Relaxed structures: Sr3GaO

One point defect at a time was put into Sr3GaO: Ga vacancy; Sr-on-Ga antisite; N interstitial. The perfect cell has 40 atoms. Its lattice was held, and the atoms relaxed.

A neutral Ga vacancy in Sr3GaO (Pm-3m), 40-atom cell, relaxed in r2SCAN:
{"group": "Pm-3m", "cell": {"a": 10.243}, "sites": [["Ga", "1b", 0.5, 0.5, 0.5], ["Ga", "3c", 0, 0.5, 0.5], ["Ga", "3d", 0, 0, 0.5], ["O", "8g", 0.2489, 0.2489, 0.2489], ["Sr", "12i", 0, 0.2567, 0.2567], ["Sr", "12j", 0.2522, 0.2522, 0.5]]}

A neutral Ga vacancy in Sr3GaO (Pm-3m), 40-atom cell, relaxed in PBEsol:
{"group": "Pm-3m", "cell": {"a": 10.139}, "sites": [["Ga", "1b", 0.5, 0.5, 0.5], ["Ga", "3c", 0, 0.5, 0.5], ["Ga", "3d", 0, 0, 0.5], ["O", "8g", 0.2489, 0.2489, 0.2489], ["Sr", "12i", 0, 0.2567, 0.2567], ["Sr", "12j", 0.2522, 0.2522, 0.5]]}

A neutral Sr-on-Ga antisite in Sr3GaO (Pm-3m), 40-atom cell, relaxed in r2SCAN:
{"group": "Pm-3m", "cell": {"a": 10.243}, "sites": [["Ga", "1b", 0.5, 0.5, 0.5], ["Ga", "3c", 0, 0.5, 0.5], ["Ga", "3d", 0, 0, 0.5], ["O", "8g", 0.2509, 0.2509, 0.2509], ["Sr", "1a", 0, 0, 0], ["Sr", "12i", 0, 0.2653, 0.2653], ["Sr", "12j", 0.2548, 0.2548, 0.5]]}

A neutral Sr-on-Ga antisite in Sr3GaO (Pm-3m), 40-atom cell, relaxed in PBEsol:
{"group": "Pm-3m", "cell": {"a": 10.139}, "sites": [["Ga", "1b", 0.5, 0.5, 0.5], ["Ga", "3c", 0, 0.5, 0.5], ["Ga", "3d", 0, 0, 0.5], ["O", "8g", 0.2508, 0.2508, 0.2508], ["Sr", "1a", 0, 0, 0], ["Sr", "12i", 0, 0.2643, 0.2643], ["Sr", "12j", 0.2544, 0.2544, 0.5]]}

A neutral N interstitial in Sr3GaO (Pm-3m), 40-atom cell, relaxed in r2SCAN:
{"group": "C2/m", "cell": {"a": 14.485, "b": 14.485, "c": 10.243, "beta": 90.0}, "sites": [["Ga", "4i", 0.0001, 0.5, 0.2525], ["Ga", "4i", 0.0003, 0, 0.2151], ["Ga", "8j", 0.2499, 0.2499, 0.7456], ["N", "2a", 0, 0, 0], ["O", "4g", 0, 0.2531, 0], ["O", "4h", 0, 0.2477, 0.5], ["O", "4i", 0.2469, 0.5, 0.0003], ["O", "4i", 0.2477, 0, 0.4998], ["Sr", "4i", 0.2457, 0.5, 0.7516], ["Sr", "4i", 0.2499, 0, 0.751], ["Sr", "8j", 0.0025, 0.2521, 0.7513], ["Sr", "8j", 0.1241, 0.3759, 0.4978], ["Sr", "8j", 0.1243, 0.1243, 0.0018], ["Sr", "8j", 0.1251, 0.3749, 0.0027], ["Sr", "8j", 0.1287, 0.1287, 0.4972]]}

A neutral N interstitial in Sr3GaO (Pm-3m), 40-atom cell, relaxed in PBEsol:
{"group": "C2/m", "cell": {"a": 14.339, "b": 14.339, "c": 10.139, "beta": 90.0}, "sites": [["Ga", "4i", 0, 0.5, 0.7522], ["Ga", "4i", 0, 0, 0.7149], ["Ga", "8j", 0.25, 0.25, 0.245], ["N", "2c", 0, 0, 0.5], ["O", "4g", 0, 0.2479, 0], ["O", "4h", 0, 0.2532, 0.5], ["O", "4i", 0.2468, 0.5, 0.5001], ["O", "4i", 0.2478, 0, 0.9999], ["Sr", "4i", 0.2478, 0.5, 0.2511], ["Sr", "4i", 0.2489, 0.5, 0.749], ["Sr", "8j", 0.0006, 0.2517, 0.251], ["Sr", "8j", 0.1242, 0.3758, 0.9994], ["Sr", "8j", 0.1247, 0.1247, 0.5005], ["Sr", "8j", 0.1249, 0.3751, 0.5007], ["Sr", "8j", 0.1279, 0.1279, 0.9993]]}
